Relaxed structures: SnGe3SeTe3

One point defect at a time was put into SnGe3SeTe3: Ge vacancy (site 2 of 3); Se-on-Te antisite (site 1 of 3). The perfect cell has 32 atoms. Its lattice was held, and the atoms relaxed.

SnGe3SeTe3 (Pm), relaxed in r2SCAN:
{"group": "Pm", "cell": {"a": 7.272, "b": 4.193, "c": 7.828, "beta": 107.76}, "sites": [["Ge", "1a", 0.0128, 0, 0.9877], ["Ge", "1b", 0.5052, 0.5, 0.9801], ["Ge", "1b", 0.9889, 0.5, 0.4579], ["Se", "1a", 0.7877, 0, 0.2882], ["Sn", "1a", 0.5239, 0, 0.4827], ["Te", "1a", 0.2734, 0, 0.7878], ["Te", "1b", 0.2565, 0.5, 0.2667], ["Te", "1b", 0.7776, 0.5, 0.791]]}

SnGe3SeTe3 (Pm), relaxed in PBEsol:
{"group": "Pm", "cell": {"a": 7.252, "b": 4.168, "c": 7.401, "beta": 108.52}, "sites": [["Ge", "1a", 0.0182, 0, 0.0011], ["Ge", "1b", 0.5075, 0.5, 0.9887], ["Ge", "1b", 0.9881, 0.5, 0.4665], ["Se", "1a", 0.7837, 0, 0.2719], ["Sn", "1a", 0.5306, 0, 0.4906], ["Te", "1a", 0.2679, 0, 0.7766], ["Te", "1b", 0.253, 0.5, 0.2609], ["Te", "1b", 0.777, 0.5, 0.7856]]}

A neutral Ge vacancy (site 2 of 3) in SnGe3SeTe3 (Pm), 32-atom cell, relaxed in r2SCAN:
31
Lattice="5.4242 0 7.0711 -2.4007 8.3863 6.864 -2.4007 -8.3863 6.864" pbc="T T T"
Ge -1.024 -2.13 3.515
Te -0.101 -4.244 4.994
Te 0.018 -0.09 5.126
Te 0.018 4.283 5.126
Ge -2.154 -4.271 6.844
Ge -2.189 -0.063 6.777
Ge -2.189 4.257 6.777
Ge 1.549 -1.769 6.857
Ge 1.696 2.097 6.998
Se 2.536 0.075 8.387
Te -1.312 2.097 8.403
Se 2.536 4.118 8.387
Te -1.27 -6.29 8.505
Te -1.265 -2.126 8.513
Te -1.265 6.319 8.513
Sn 0.613 -4.253 10.157
Sn 0.499 0.025 10.296
Sn 0.499 4.168 10.296
Ge -3.425 -2.064 10.379
Te -2.502 0.051 11.858
Te 1.553 -6.29 12.134
Te 1.492 -2.143 12.083
Te 1.651 2.097 12.1
Te 1.492 6.336 12.083
Ge -0.852 -2.424 13.721
Ge -4.555 0.077 13.708
Ge -0.528 2.097 14.004
Se 0.383 0.15 15.431
Se 0.383 4.043 15.431
Sn -1.787 0.06 17.021
Ge 1.788 2.097 17.125

A neutral Ge vacancy (site 2 of 3) in SnGe3SeTe3 (Pm), 32-atom cell, relaxed in PBEsol:
31
Lattice="5.021 0 6.9332 -2.3796 8.337 6.8508 -2.3796 -8.337 6.8508" pbc="T T T"
Ge -1.095 -2.141 3.484
Te -0.094 -4.207 5.038
Te -0.024 -0.071 5.092
Ge -2.274 -4.219 6.746
Ge -2.298 -0.046 6.686
Ge -2.298 4.214 6.686
Ge 1.329 -1.86 6.828
Ge 1.449 2.084 6.953
Se 2.394 0.023 8.324
Te -1.294 2.084 8.39
Te -1.307 -6.253 8.468
Te -1.284 -2.084 8.455
Te -1.284 6.253 8.455
Sn 0.332 -4.195 10.044
Sn 0.3 0.037 10.128
Sn 0.3 4.131 10.128
Ge -3.475 -2.027 10.334
Te -2.404 -4.098 11.943
Te -2.474 0.038 11.889
Te 1.325 -6.253 12.046
Te 1.317 -2.103 12.024
Te 1.411 2.084 12.029
Te 1.317 6.271 12.024
Ge -4.654 0.051 13.596
Ge -1.051 -2.308 13.679
Ge -0.857 2.084 13.884
Se 0.014 -4.192 15.175
Se 0.185 0.132 15.322
Se 0.185 4.036 15.322
Sn -2.048 0.027 16.895
Ge 1.397 2.084 16.988

A neutral Se-on-Te antisite (site 1 of 3) in SnGe3SeTe3 (Pm), 32-atom cell, relaxed in r2SCAN:
32
Lattice="5.4242 0 7.0711 -2.4007 8.3863 6.864 -2.4007 -8.3863 6.864" pbc="T T T"
Ge -1.05 -1.992 3.441
Ge -1.05 1.992 3.441
Se -0.222 0 4.947
Te -0.079 -4.16 5.039
Te -0.079 4.16 5.039
Ge -2.192 0 6.653
Ge -2.265 -4.201 6.786
Ge -2.265 4.201 6.786
Ge 1.828 -2.12 7.056
Ge 1.828 2.12 7.056
Te -1.273 -2.09 8.417
Te -1.273 2.09 8.417
Te -1.31 -6.306 8.457
Se 2.654 -4.165 8.466
Se 2.686 0 8.491
Se 2.654 4.165 8.466
Te -1.31 6.306 8.457
Sn 0.492 -4.185 10.237
Sn 0.509 0 10.228
Sn 0.492 4.185 10.237
Ge -3.403 -2.11 10.266
Ge -3.403 2.11 10.266
Te -2.465 0 11.898
Te 1.576 -6.275 12.118
Te 1.541 -2.095 12.135
Te 1.541 2.095 12.135
Te 1.576 6.275 12.118
Ge -4.672 0 13.64
Ge -0.607 -2.093 13.918
Ge -0.607 2.093 13.918
Se 0.222 0 15.349
Sn -1.913 0 17.127

A neutral Se-on-Te antisite (site 1 of 3) in SnGe3SeTe3 (Pm), 32-atom cell, relaxed in PBEsol:
32
Lattice="5.021 0 6.9332 -2.3796 8.337 6.8508 -2.3796 -8.337 6.8508" pbc="T T T"
Ge -1.09 -1.964 3.42
Ge -1.09 1.964 3.42
Se -0.186 0 4.944
Te -0.083 -4.138 5.043
Te -0.083 4.138 5.043
Ge -2.23 0 6.594
Ge 1.553 -2.126 6.988
Ge 1.553 2.126 6.988
Te -1.332 -6.26 8.408
Te -1.316 -2.076 8.386
Se 2.513 0 8.421
Te -1.316 2.076 8.386
Te -1.332 6.26 8.408
Sn 0.26 -4.16 10.099
Sn 0.272 0 10.1
Sn 0.26 4.16 10.099
Ge -3.45 -2.096 10.238
Ge -3.45 2.096 10.238
Te -2.46 0 11.892
Te 1.323 -6.243 12.028
Te 1.302 -2.086 12.036
Te 1.302 2.086 12.036
Te 1.323 6.243 12.028
Ge 2.683 -4.171 13.657
Ge 2.683 4.171 13.657
Ge -0.857 -2.074 13.834
Ge -0.857 2.074 13.834
Se 0.11 -4.195 15.241
Se 0.11 4.195 15.241
Se 0.086 0 15.267
Sn -2.129 0 16.979
Ge 0.29 0 20.506
